Relaxed structures: HfTiSi4

Biaxial strain was applied to HfTiSi4 in the (001) plane. Positive strain is tensile. Indices refer to the conventional cell of the ordered crystal (Amm2). The atoms and the rest of the lattice relaxed, so that the only stress is the imposed one.

HfTiSi4 (Amm2), -3% biaxial strain in the (001) plane, relaxed in PBE (VASP):
{"group": "Amm2", "cell": {"a": 3.508, "b": 3.504, "c": 14.496}, "sites": [["Hf", "2a", 0, 0, 0.1083], ["Si", "2a", 0, 0, 0.4366], ["Si", "2a", 0, 0, 0.7565], ["Si", "2b", 0.5, 0, 0.2567], ["Si", "2b", 0.5, 0, 0.5462], ["Ti", "2b", 0.5, 0, 0.8957]]}

HfTiSi4 (Amm2), -1.5% biaxial strain in the (001) plane, relaxed in PBE (VASP):
{"group": "Amm2", "cell": {"a": 3.562, "b": 3.558, "c": 14.314}, "sites": [["Hf", "2a", 0, 0, 0.8927], ["Si", "2a", 0, 0, 0.2438], ["Si", "2a", 0, 0, 0.5636], ["Si", "2b", 0.5, 0, 0.4526], ["Si", "2b", 0.5, 0, 0.7437], ["Ti", "2b", 0.5, 0, 0.1037]]}

HfTiSi4 (Amm2), +1.5% biaxial strain in the (001) plane, relaxed in PBE (VASP):
{"group": "Amm2", "cell": {"a": 3.671, "b": 3.667, "c": 13.965}, "sites": [["Hf", "2a", 0, 0, 0.8949], ["Si", "2a", 0, 0, 0.2442], ["Si", "2a", 0, 0, 0.564], ["Si", "2b", 0.5, 0, 0.4501], ["Si", "2b", 0.5, 0, 0.7443], ["Ti", "2b", 0.5, 0, 0.1025]]}

HfTiSi4 (Amm2), +3% biaxial strain in the (001) plane, relaxed in PBE (VASP):
{"group": "Amm2", "cell": {"a": 3.725, "b": 3.721, "c": 13.811}, "sites": [["Hf", "2a", 0, 0, 0.8959], ["Si", "2a", 0, 0, 0.2444], ["Si", "2a", 0, 0, 0.5642], ["Si", "2b", 0.5, 0, 0.449], ["Si", "2b", 0.5, 0, 0.7445], ["Ti", "2b", 0.5, 0, 0.1021]]}

HfTiSi4 (Amm2), +3% biaxial strain in the (001) plane, other dimensions held, relaxed in PBE (VASP):
{"group": "Amm2", "cell": {"a": 3.725, "b": 3.721, "c": 14.13}, "sites": [["Hf", "2a", 0, 0, 0.8946], ["Si", "2a", 0, 0, 0.2445], ["Si", "2a", 0, 0, 0.563], ["Si", "2b", 0.5, 0, 0.4503], ["Si", "2b", 0.5, 0, 0.7445], ["Ti", "2b", 0.5, 0, 0.1032]]}
